Pt8In2P (P4/mmm)

This crystal was derived from Pt8In2As (P4/mmm) by replacing As by P.

PBE: plane-wave DFT (VASP), gave the structure
PET-OMAD-S: machine-learned potential, relaxed for itself

Computing times, on virtual CPUs of a shared server
Method | k-points | One run
PBE (VASP) | 8×8×3 | 2.5 min on 2 CPUs
PET-OMAD-S | n/a | under 1 s on 1 CPU
One run is the wall time to compute the 11-atom cell from scratch, at fixed geometry with those k-points, plus any analysis of its bands, orbitals and charges, which differs between methods.

The density of states is a broadened average over interpolated bands, and can be 20% or more from the value at the Fermi level itself. The orbitals' densities at the program's own Fermi level add up to more than the PBE density of states. Two such values in three are over 10% too low, and some by half. The formation energy's elemental references include orthorhombic P. A review of the runs doubts the density of states, as the average over energy may be centred away from the program's own Fermi level.

The crystal is tetragonal (P4/mmm). Its primitive cell in extended XYZ format, in Å:
11
Lattice="4.0037 0 0 0 4.0037 0 0 0 11.1887" pbc="T T T"
P 0 0 5.594
In 2.002 2.002 9.128
In 2.002 2.002 2.061
Pt 2.002 0 0
Pt 0 2.002 0
Pt 2.002 0 7.024
Pt 0 2.002 7.024
Pt 2.002 0 4.164
Pt 0 2.002 4.164
Pt 0 0 9.138
Pt 0 0 2.051

At 0 K, PET-OMAD-S finds no imaginary vibration in a supercell of 44 atoms.

Property | PBE | PET-OMAD-S
Formation energy (eV/atom) | −0.409 | −0.426
Volume per atom (Å³) | 16.30 | 15.66
Bulk modulus (GPa) | n/a | 213
Density of states within 0.4 eV of E_F (states/eV per atom) | 0.40 | n/a

It has no band gap in PBE, and the states at the Fermi level are mainly Pt d.